Tetragonal Zn6IrPt from first principles

This crystal was derived from Rh3Pt (I4/mmm) by making a 1 + 1 superlattice of Pt and Ir (001) planes, then replacing Rh by Zn.

The geometry is from r2SCAN (VASP, 450 eV cutoff) under symmetry constraints. Values from PBEsol (VASP) and the machine-learned potential SevenNet-l3i5 follow a separate relaxation.

Computing times, on virtual CPUs of a shared Intel Xeon server
Method | k-points | One run
r2SCAN (VASP) | 10×10×5 | 2.1 min on 6 CPUs
PBEsol (VASP) | 10×10×5 | 2.1 min on 1 CPU
TM (VASP) | 10×10×5 | 5.2 min on 2 CPUs
SevenNet-l3i5 | n/a | under 1 s on 1 CPU
One run is the wall time to compute the 8-atom cell from scratch, at fixed geometry with those k-points, plus any analysis of its bands, orbitals and charges, which differs between methods.

The density of states is a broadened average over interpolated bands, and can be 20% or more from the value at the Fermi level itself.

The crystal is tetragonal (P4/mmm). Its primitive cell in extended XYZ format, in Å:
8
Lattice="0 -3.7041 0 -3.7041 0 0 0 0 -8.0498" pbc="T T T"
Zn 0 0 0
Zn -1.852 -1.852 -4.025
Zn 0 -1.852 -6.066
Zn -1.852 0 -1.984
Zn -1.852 0 -6.066
Zn 0 -1.852 -1.984
Ir -1.852 -1.852 0
Pt 0 0 -4.025

Property | r2SCAN | PBEsol | SevenNet-l3i5
Formation energy (eV/atom) | −0.353 | −0.311 | −0.313
Volume per atom (Å³) | 13.81 | 13.62 | 14.35
Bulk modulus (GPa) | n/a | n/a | 141
Density of states at E_F (states/eV per atom) | 0.26 | 0.28 | n/a

It has no band gap in r2SCAN.

At 0 K, SevenNet-l3i5 finds no imaginary vibration in a supercell of 32 atoms.